Relaxed structures: Ta2Nb2C3

In Ta2Nb2C3, one Nb atom in 8 (3-fold site) was replaced by Mn or Mo. All runs used one cell of 28 atoms, in which the atoms and the lattice relaxed.

Mn substituting for Nb (3-fold site) in Ta2Nb2C3 (R3m), 1 in 8, spin-polarized, relaxed in PBEsol:
{"group": "R3m", "cell": {"a": 6.182, "c": 30.43}, "sites": [["C", "3a", 0, 0, 0.4149], ["C", "3a", 0, 0, 0.5046], ["C", "3a", 0, 0, 0.9964], ["C", "9b", 0.0089, 0.5044, 0.5056], ["C", "9b", 0.1671, 0.3342, 0.7488], ["C", "9b", 0.1675, 0.335, 0.3305], ["Mn", "3a", 0, 0, 0.873], ["Nb", "3a", 0, 0, 0.126], ["Nb", "9b", 0.0015, 0.5008, 0.1271], ["Nb", "9b", 0.0027, 0.5014, 0.8755], ["Ta", "3a", 0, 0, 0.2905], ["Ta", "3a", 0, 0, 0.7064], ["Ta", "9b", 0.1667, 0.3334, 0.6231], ["Ta", "9b", 0.1668, 0.3336, 0.0389]]}

Mo substituting for Nb (3-fold site) in Ta2Nb2C3 (R3m), 1 in 8, relaxed in PBEsol:
{"group": "R3m", "cell": {"a": 6.206, "c": 30.438}, "sites": [["C", "3a", 0, 0, 0.0044], ["C", "3a", 0, 0, 0.497], ["C", "3a", 0, 0, 0.9151], ["C", "9b", 0.0031, 0.5015, 0.0046], ["C", "9b", 0.1668, 0.3336, 0.2486], ["C", "9b", 0.167, 0.334, 0.8305], ["Mo", "3a", 0, 0, 0.3739], ["Nb", "3a", 0, 0, 0.6267], ["Nb", "9b", 0.001, 0.5005, 0.3758], ["Nb", "9b", 0.1667, 0.3334, 0.9601], ["Ta", "3a", 0, 0, 0.2057], ["Ta", "3a", 0, 0, 0.7909], ["Ta", "9b", 0.1668, 0.3337, 0.5391], ["Ta", "9b", 0.1671, 0.3342, 0.1233]]}
